Trigonal TiMo2B6 from first principles

TiMo2B6 was modelled from MnB2 (P6/mmm) by replacing 33.3% of the Mn by Ti in an ordered pattern, then replacing Mn by Mo.

Method
The geometry is from PBE (Quantum ESPRESSO, 50 Ry cutoff) under symmetry constraints. Values from the machine-learned potential SevenNet-l3i5 and PBEsol (our DFT code) follow a separate relaxation.

Computing times, on virtual CPUs of a shared Intel Xeon (Granite Rapids) server
Method | k-points | One run
PBE (Quantum ESPRESSO) | 7×7×7 | 2.1 min on 2 CPUs
PBEsol (our DFT code) | 7×7×7 | not given
r2SCAN (VASP) | 7×7×7 | not given
SevenNet-l3i5 | n/a | 1.2 s on 1 CPU
One run is the wall time to compute the 9-atom cell from scratch, at fixed geometry with those k-points, plus any analysis of its bands, orbitals and charges, which differs between methods.

The density of states is a broadened average over interpolated bands, and can be 20% or more from the value at the Fermi level itself.

Structure
The crystal is trigonal (R-3m). Its primitive cell in fractional coordinates:
a, b, c = 4.458, 4.458, 4.458 Å; α, β, γ = 72.44°, 72.44°, 72.44°
B 0.8309 0.1691 0.5
B 0.1691 0.5 0.8309
B 0.5 0.8309 0.1691
B 0.5 0.1691 0.8309
B 0.8309 0.5 0.1691
B 0.1691 0.8309 0.5
Ti 0 0 0
Mo 0.3238 0.3238 0.3238
Mo 0.6762 0.6762 0.6762

Properties
Property | Method and value
Formation energy (eV/atom) | PBE gives −0.579, SevenNet-l3i5 gives −0.598, PBEsol gives −0.634
Volume per atom (Å³) | PBE gives 8.70, SevenNet-l3i5 gives 8.72, PBEsol gives 8.53
Bulk modulus (GPa) | SevenNet-l3i5 gives 288, PBEsol gives 296
Density of states at E_F (states/eV per atom) | PBE gives 0.43, PBEsol gives 0.42
Shear modulus (GPa) | SevenNet-l3i5 gives 88, PBEsol gives 194
Debye temperature from elasticity (K) | SevenNet-l3i5 gives 602, PBEsol gives 876

It has no band gap in PBE, and the states at the Fermi level are mainly Mo d and Ti d.

Stability
At 0 K, PBEsol finds no imaginary vibration at the zone centre.